Relaxed structures: InSiS3

A uniaxial stress strained InSiS3 along [1-100]. Positive strain is tensile. Indices refer to the conventional cell of the ordered crystal (P-31m). The atoms and the rest of the lattice relaxed, so that the only stress is the imposed one.

InSiS3 (P-31m), relaxed in rev-vdW-DF2 (Quantum ESPRESSO):
{"group": "P-31m", "cell": {"a": 6.24, "c": 6.509}, "sites": [["In", "2c", "1/3", "2/3", 0], ["S", "6k", 0, 0.3328, 0.2617], ["Si", "2e", 0, 0, 0.1743]]}

InSiS3 (P-31m), +1% uniaxial strain along [1-100], relaxed in HSE06+D3 (VASP):
{"group": "C2/m", "cell": {"a": 6.17, "b": 10.829, "c": 6.702, "beta": 90.25}, "sites": [["In", "4g", 0, 0.3337, 0], ["S", "4i", 0.1685, 0.5, 0.2496], ["S", "8j", 0.1672, 0.1654, 0.2488], ["Si", "4i", 0.0012, 0, 0.1674]]}

InSiS3 (P-31m), +1% uniaxial strain along [1-100], relaxed in rev-vdW-DF2 (Quantum ESPRESSO):
{"group": "C2/m", "cell": {"a": 6.221, "b": 10.916, "c": 6.497, "beta": 90.22}, "sites": [["In", "4g", 0, 0.3336, 0], ["S", "4i", 0.1676, 0.5, 0.2619], ["S", "8j", 0.1671, 0.1657, 0.2614], ["Si", "4i", 0.001, 0, 0.1745]]}

InSiS3 (P-31m), +1% uniaxial strain along [1-100], relaxed in r2SCAN+D3(BJ) (VASP):
{"group": "C2/m", "cell": {"a": 6.182, "b": 10.849, "c": 6.514, "beta": 90.22}, "sites": [["In", "4g", 0, 0.3337, 0], ["S", "4i", 0.1685, 0.5, 0.2576], ["S", "8j", 0.1667, 0.1653, 0.257], ["Si", "4i", 0.001, 0, 0.1727]]}

InSiS3 (P-31m), +2% uniaxial strain along [1-100], relaxed in HSE06+D3 (VASP):
{"group": "C2/m", "cell": {"a": 6.151, "b": 10.936, "c": 6.692, "beta": 90.57}, "sites": [["In", "4g", 0, 0.3342, 0], ["S", "4i", 0.1696, 0.5, 0.25], ["S", "8j", 0.1686, 0.1647, 0.2483], ["Si", "4i", 0.0026, 0, 0.1676]]}

InSiS3 (P-31m), +2% uniaxial strain along [1-100], relaxed in rev-vdW-DF2 (Quantum ESPRESSO):
{"group": "C2/m", "cell": {"a": 6.202, "b": 11.024, "c": 6.485, "beta": 90.46}, "sites": [["In", "4g", 0, 0.334, 0], ["S", "4i", 0.1682, 0.5, 0.2622], ["S", "8j", 0.168, 0.165, 0.2611], ["Si", "4i", 0.0021, 0, 0.1748]]}

InSiS3 (P-31m), +2% uniaxial strain along [1-100], relaxed in r2SCAN+D3(BJ) (VASP):
{"group": "C2/m", "cell": {"a": 6.164, "b": 10.956, "c": 6.504, "beta": 90.45}, "sites": [["In", "4g", 0, 0.334, 0], ["S", "4i", 0.1691, 0.5, 0.2579], ["S", "8j", 0.1675, 0.1646, 0.2565], ["Si", "4i", 0.002, 0, 0.1729]]}

InSiS3 (P-31m), +3% uniaxial strain along [1-100], relaxed in HSE06+D3 (VASP):
{"group": "C2/m", "cell": {"a": 6.133, "b": 11.043, "c": 6.68, "beta": 90.92}, "sites": [["In", "4g", 0, 0.3348, 0], ["S", "4i", 0.1711, 0.5, 0.2506], ["S", "8j", 0.1704, 0.164, 0.2478], ["Si", "4i", 0.0043, 0, 0.1678]]}

InSiS3 (P-31m), +3% uniaxial strain along [1-100], relaxed in rev-vdW-DF2 (Quantum ESPRESSO):
{"group": "C2/m", "cell": {"a": 6.182, "b": 11.132, "c": 6.473, "beta": 90.75}, "sites": [["In", "4g", 0, 0.3344, 0], ["S", "4i", 0.1692, 0.5, 0.2626], ["S", "8j", 0.1692, 0.1643, 0.2609], ["Si", "4i", 0.0034, 0, 0.1751]]}

InSiS3 (P-31m), +3% uniaxial strain along [1-100], relaxed in r2SCAN+D3(BJ) (VASP):
{"group": "C2/m", "cell": {"a": 6.144, "b": 11.064, "c": 6.493, "beta": 90.72}, "sites": [["In", "4g", 0, 0.3345, 0], ["S", "4i", 0.1699, 0.5, 0.2583], ["S", "8j", 0.1687, 0.1639, 0.2561], ["Si", "4i", 0.0033, 0, 0.1731]]}

InSiS3 (P-31m), +3% uniaxial strain along [1-100], other dimensions held, relaxed in HSE06+D3 (VASP):
{"group": "C2/m", "cell": {"a": 6.19, "b": 11.043, "c": 6.705, "beta": 90.0}, "sites": [["In", "4g", 0, 0.3346, 0], ["S", "4i", 0.1685, 0.5, 0.2487], ["S", "8j", 0.1659, 0.1639, 0.2461], ["Si", "4i", 0.0012, 0, 0.1671]]}

InSiS3 (P-31m), +3% uniaxial strain along [1-100], other dimensions held, relaxed in rev-vdW-DF2 (Quantum ESPRESSO):
{"group": "C2/m", "cell": {"a": 6.24, "b": 11.132, "c": 6.509, "beta": 90.0}, "sites": [["In", "4g", 0, 0.3344, 0], ["S", "4i", 0.1677, 0.5, 0.2606], ["S", "8j", 0.1658, 0.1642, 0.2588], ["Si", "4i", 0.001, 0, 0.1741]]}

InSiS3 (P-31m), +3% uniaxial strain along [1-100], other dimensions held, relaxed in r2SCAN+D3(BJ) (VASP):
{"group": "C2/m", "cell": {"a": 6.202, "b": 11.064, "c": 6.525, "beta": 90.0}, "sites": [["In", "4g", 0, 0.3344, 0], ["S", "4i", 0.1685, 0.5, 0.2563], ["S", "8j", 0.1654, 0.1638, 0.2542], ["Si", "4i", 0.001, 0, 0.1722]]}
